Crystal record: AlGa4N3As2 (P1)

AlGa4N3As2 was built from In5P3As2 (C2; itself made from InP by substitution) by replacing P by N, then replacing In by Ga, then replacing 20% of the Ga by Al in an ordered pattern.

Method
Structure relaxed by HSE06 in our DFT code. Relaxed separately: r2SCAN (our DFT code) and the machine-learned potential PET-OMat-S+D3(BJ).

Computing times, on virtual CPUs of a shared AMD EPYC server
Method | k-points | One run
HSE06 (our DFT code) | 6×6×5 | 94 s on 4 CPUs
HSE06 (VASP) | 3×3×2 | not given
r2SCAN (our DFT code) | 6×6×5 | 2.4 min on 1 CPU
SCAN (GPAW) | 6×6×5 | not given
v2-sregTM (VASP) | 6×6×5 | not given
PBE0 (VASP) | 3×3×3 | not given
PET-OMat-S+D3(BJ) | n/a | under 1 s on 1 CPU
One run is the wall time to compute the 10-atom cell from scratch, at fixed geometry with those k-points, plus any analysis of its bands, orbitals and charges, which differs between methods. Semilocal runs correct the energies, forces and stresses of HSE06 (VASP) for a coarse k-mesh, and a single run's time leaves them out.

Structure
The crystal is triclinic (P1). Its primitive cell in fractional coordinates:
a, b, c = 6.079, 6.09, 7.824 Å; α, β, γ = 130.79°, 131.07°, 47.95°
N 0.3363 0.2446 0.4022
N 0.7596 0.6557 0.5925
N 0.5652 0.4426 0.0016
As 0.1403 0.05 0.7947
As 0.9571 0.8516 0.2078
Al 0.9922 0.3792 0.1338
Ga 0.707 0.2915 0.4969
Ga 0.6182 0.0041 0.8697
Ga 0.4573 0.7877 0.3075
Ga 0.2168 0.543 0.6933

Properties
Band gap (eV): HSE06 gives 1.65, r2SCAN gives 1.19
Formation energy (eV/atom): HSE06 gives −0.390, r2SCAN gives −0.454, PET-OMat-S+D3(BJ) gives −0.391
Volume per atom (Å³): HSE06 gives 14.99, r2SCAN gives 15.00, PET-OMat-S+D3(BJ) gives 15.09
Bulk modulus (GPa): PET-OMat-S+D3(BJ) gives 114

In HSE06 the gap is indirect; the conduction edge is mainly Ga s and N s. PBE0 typically makes a semiconductor's gap 0.5 eV too wide. The hybrid PBE0 in the program VASP disagrees on the band gap, giving 2.30 eV. Local-orbital LDA in the program CP2K disagrees on the band gap, giving 0.68 eV.

Stability
At 0 K, PBEsol in our DFT code finds no imaginary vibration at the zone centre. Its HSE06 energy of mixing from Ga5N3As2 and Al5N3As2 in the C2 structure is +9 meV/atom.